Relaxed structures: CoSi2

In CoSi2, every Co atom was replaced by Ni or Ru. Each began in the structure of CoSi2, and the atoms and the lattice relaxed within its symmetry.

RuSi2 (Fm-3m), held on the lattice of CoSi2, relaxed in LDA (VASP):
{"group": "Fm-3m", "cell": {"a": 5.286}, "sites": [["Ru", "4a", 0, 0, 0], ["Si", "8c", 0.25, 0.25, 0.25]]}
